Relaxed structures: NiCu5

Films of NiCu5 with (001) faces were cut to different thicknesses. Each has the bulk's composition, and bare surfaces. Indices refer to the conventional cell of the ordered crystal (P2/m). On the cubic axes of the simpler crystal in which Ni and Cu aren't told apart, (001) is of the type {111}. The in-plane lattice was held at the bulk's, and all atoms relaxed.

NiCu5 (P2/m), relaxed in PBE (VASP):
{"group": "P2/m", "cell": {"a": 4.4, "b": 2.565, "c": 6.248, "beta": 90.68}, "sites": [["Cu", "1e", 0.5, 0.5, 0], ["Cu", "2m", 0.3322, 0, 0.6664], ["Cu", "2n", 0.1654, 0.5, 0.3295], ["Ni", "1a", 0, 0, 0]]}

The (001) surface of NiCu5 (P2/m), 6.2 Å film, relaxed in PBE (VASP):
6
Lattice="2.5652 0 0 0 4.4 0 0 0 17.1684" pbc="T T F"
Cu 0 1.405 6.518
Cu 1.283 3.612 6.542
Cu 1.283 2.127 8.584
Ni 0 4.327 8.584
Cu 1.283 0.641 10.626
Cu 0 2.848 10.65

The (001) surface of NiCu5 (P2/m), 12.5 Å film, relaxed in PBE (VASP):
12
Lattice="2.5652 0 0 0 4.4 0 0 0 23.4162" pbc="T T F"
Cu 0 1.393 6.517
Cu 1.283 3.598 6.544
Cu 1.283 2.115 8.589
Ni 0 4.314 8.58
Cu 1.283 0.624 10.643
Cu 0 2.837 10.67
Cu 0 1.343 12.746
Cu 1.283 3.556 12.773
Cu 1.283 2.065 14.827
Ni 0 4.266 14.836
Cu 1.283 0.582 16.873
Cu 0 2.787 16.899

The (001) surface of NiCu5 (P2/m), 18.7 Å film, relaxed in PBE (VASP):
18
Lattice="2.5652 0 0 0 4.4 0 0 0 29.664" pbc="T T F"
Cu 0 1.384 6.507
Cu 1.283 3.589 6.534
Cu 1.283 2.109 8.581
Ni 0 4.309 8.572
Cu 1.283 0.624 10.637
Cu 0 2.836 10.663
Cu 0 1.344 12.742
Cu 1.283 3.554 12.771
Cu 1.283 2.053 14.832
Ni 0 4.253 14.832
Cu 1.283 0.553 16.893
Cu 0 2.763 16.922
Cu 0 1.27 19.001
Cu 1.283 3.483 19.027
Cu 1.283 1.997 21.083
Ni 0 4.197 21.092
Cu 1.283 0.518 23.13
Cu 0 2.722 23.157
